Relaxed structures: AgNO2

Sheets with different numbers of (010) layers were taken from layered AgNO2, stacked as in the bulk. Each sheet stands free in vacuum, and its atoms and in-plane lattice relaxed.

AgNO2 (Imm2), relaxed in PBE+D3(BJ) (Quantum ESPRESSO):
{"group": "Imm2", "cell": {"a": 3.318, "b": 6.632, "c": 5.091}, "sites": [["Ag", "2a", 0, 0, 0.9575], ["N", "2a", 0, 0, 0.3927], ["O", "4d", 0, 0.1605, 0.5249]]}

AgNO2 (Imm2), relaxed in LDA (SIESTA):
{"group": "Imm2", "cell": {"a": 3.076, "b": 6.22, "c": 4.992}, "sites": [["Ag", "2a", 0, 0, 0.9548], ["N", "2a", 0, 0, 0.3887], ["O", "4d", 0, 0.1711, 0.5282]]}

A sheet of AgNO2 (Imm2), 1 layer, unstable to distortion according to a learned potential, relaxed in PBE+D3(BJ) (Quantum ESPRESSO):
4
Lattice="3.2066 0 0 0 4.9211 0 0 0 15.1335" pbc="T T F"
O 0 2.341 6.494
Ag 0 0.206 7.567
N 0 2.985 7.567
O 0 2.341 8.64

A sheet of AgNO2 (Imm2), 1 layer, unstable to distortion according to a learned potential, relaxed in LDA (SIESTA):
4
Lattice="2.9229 0 0 0 4.7599 0 0 0 15.1335" pbc="T T F"
O 0 2.25 6.493
Ag 0 0.208 7.567
N 0 2.907 7.567
O 0 2.25 8.641

A sheet of AgNO2 (Imm2), 2 layers, relaxed in PBE+D3(BJ) (Quantum ESPRESSO):
8
Lattice="3.211 0 0 0 4.9776 0 0 0 18.4177" pbc="T T F"
O 0 2.525 6.185
N 0 3.035 7.29
Ag 0 0.154 7.725
O 0 2.25 8.327
O 1.606 4.739 10.091
Ag 1.606 2.643 10.693
N 1.606 0.546 11.127
O 1.606 0.036 12.233

A sheet of AgNO2 (Imm2), 2 layers, relaxed in LDA (SIESTA):
8
Lattice="2.9743 0 0 0 4.8478 0 0 0 18.4177" pbc="T T F"
O 0 2.407 6.319
N 0 2.978 7.404
Ag 0 0.163 7.833
O 0 2.208 8.467
O 1.487 4.632 9.951
Ag 1.487 2.587 10.585
N 1.487 0.554 11.013
O 1.487 4.831 12.099

A sheet of AgNO2 (Imm2), 3 layers, relaxed in PBE+D3(BJ) (Quantum ESPRESSO):
12
Lattice="3.2316 0 0 0 4.9892 0 0 0 21.702" pbc="T T F"
O 0 2.533 6.097
N 0 3.063 7.199
Ag 0 0.199 7.546
O 0 2.298 8.238
O 1.616 4.805 9.786
N 1.616 0.488 10.851
Ag 1.616 2.651 10.851
O 1.616 4.805 11.916
O 0 2.298 13.464
Ag 0 0.199 14.156
N 0 3.063 14.503
O 0 2.533 15.605

A sheet of AgNO2 (Imm2), 3 layers, relaxed in LDA (SIESTA):
12
Lattice="3.0103 0 0 0 4.8777 0 0 0 21.702" pbc="T T F"
O 0 2.382 6.439
N 0 2.998 7.512
Ag 0 0.207 7.784
O 0 2.271 8.582
O 1.505 4.705 9.787
N 1.505 0.53 10.851
Ag 1.505 2.631 10.851
O 1.505 4.705 11.915
O 0 2.271 13.12
Ag 0 0.207 13.918
N 0 2.998 14.19
O 0 2.382 15.263

A sheet of AgNO2 (Imm2), 5 layers, relaxed in PBE+D3(BJ) (Quantum ESPRESSO):
20
Lattice="3.2464 0 0 0 5.015 0 0 0 28.2704" pbc="T T F"
O 0 2.549 5.926
N 0 3.061 7.033
Ag 0 0.167 7.434
O 0 2.275 8.066
O 1.623 4.779 9.71
Ag 1.623 2.665 10.481
N 1.623 0.515 10.75
O 1.623 4.949 11.841
O 0 2.434 13.068
Ag 0 0.265 14.135
N 0 3.098 14.135
O 0 2.434 15.202
O 1.623 4.949 16.429
N 1.623 0.515 17.521
Ag 1.623 2.665 17.79
O 1.623 4.779 18.56
O 0 2.275 20.204
Ag 0 0.167 20.837
N 0 3.061 21.237
O 0 2.549 22.344

A sheet of AgNO2 (Imm2), 5 layers, relaxed in LDA (SIESTA):
20
Lattice="3.0281 0 0 0 4.9158 0 0 0 28.2704" pbc="T T F"
O 0 2.447 6.531
N 0 3.03 7.616
Ag 0 0.197 7.959
O 0 2.27 8.674
O 1.514 4.713 9.964
Ag 1.514 2.645 10.85
N 1.514 0.534 11.02
O 1.514 4.791 12.093
O 0 2.328 13.07
Ag 0 0.233 14.135
N 0 3.015 14.135
O 0 2.328 15.201
O 1.514 4.791 16.177
N 1.514 0.534 17.25
Ag 1.514 2.645 17.42
O 1.514 4.713 18.306
O 0 2.27 19.596
Ag 0 0.197 20.312
N 0 3.03 20.655
O 0 2.447 21.74
